Mn2PtNi3 (P4/mmm)

This crystal was built from Fe2PtNi3 (P4/mmm; itself made from NiFe by substitution) by replacing Fe by Mn.

PBEsol: plane-wave DFT (VASP), gave the structure
PET-OMat-S: machine-learned potential, relaxed for itself
r2SCAN: meta-GGA DFT (VASP), at the PBEsol geometry

Computing times, on virtual CPUs of a shared Intel Xeon server
Method | k-points | One run
PBEsol (VASP) | 14×14×4 | not given
r2SCAN (VASP) | 14×14×4 | not given
OFR2 (VASP) | 14×14×4 | not given
PET-OMat-S | n/a | under 1 s on 1 CPU
PBEsol+DMFT (w2dynamics) | 12×12×4 | 17 min on 8 CPUs
One run is the wall time to compute the 6-atom cell from scratch, at fixed geometry with those k-points, plus any analysis of its bands, orbitals and charges, which differs between methods. DMFT's k-points and times are for primitive cells, which can have fewer atoms, and one run covers its bands and all the iterations of its loop.

The cell's proportions changed by 46% as it relaxed. A machine-learned potential finds that this structure, once disturbed, distorts and gains at least 30 meV per atom. The formation energy's elemental references include antiferromagnetic fcc Mn. The density of states is a broadened average over interpolated bands, and can be 20% or more from the value at the Fermi level itself. Bulk Mn2PtNi3 (Mn2PtNi3) was computed with parallel spins. At its relaxed geometry under PBEsol, one antiparallel start ends within 15 meV per magnetic atom, so the true order is left open.

The crystal is tetragonal (P4/mmm). Its primitive cell in fractional coordinates:
a, b, c = 2.939, 2.939, 8.295 Å; α, β, γ = 90°, 90°, 90°
Mn 0 0 0.8325
Mn 0 0 0.1675
Ni 0.5 0.5 0
Ni 0.5 0.5 0.3135
Ni 0.5 0.5 0.6865
Pt 0 0 0.5

Property | Method and value
Formation energy (eV/atom) | PBEsol gives −0.014, PET-OMat-S gives −0.069
Spin moment per atom (μB) | PBEsol gives 1.30, r2SCAN gives 1.64
Volume per atom (Å³) | PBEsol gives 11.94, PET-OMat-S gives 12.49
Density of states within 0.4 eV of E_F (states/eV per atom) | PBEsol gives 1.16, r2SCAN gives 0.80

It has no band gap in PBEsol, and the states at the Fermi level are mainly Ni d and Mn d. Dynamical mean-field theory (PBEsol+DMFT in w2dynamics; U = 6 eV and J = 0.76 eV on Mn d; U = 8.5 eV and J = 0.93 eV on Ni d) describes the paramagnet at 600 K. Such results depend on U and J. The paramagnet is a bad metal, in which d electrons of Mn scatter too strongly to form quasiparticles, so it has no mass enhancement. It has unscreened d moments of up to 3.5 μB.

At 0 K, PET-OMat-S finds it unstable against strain.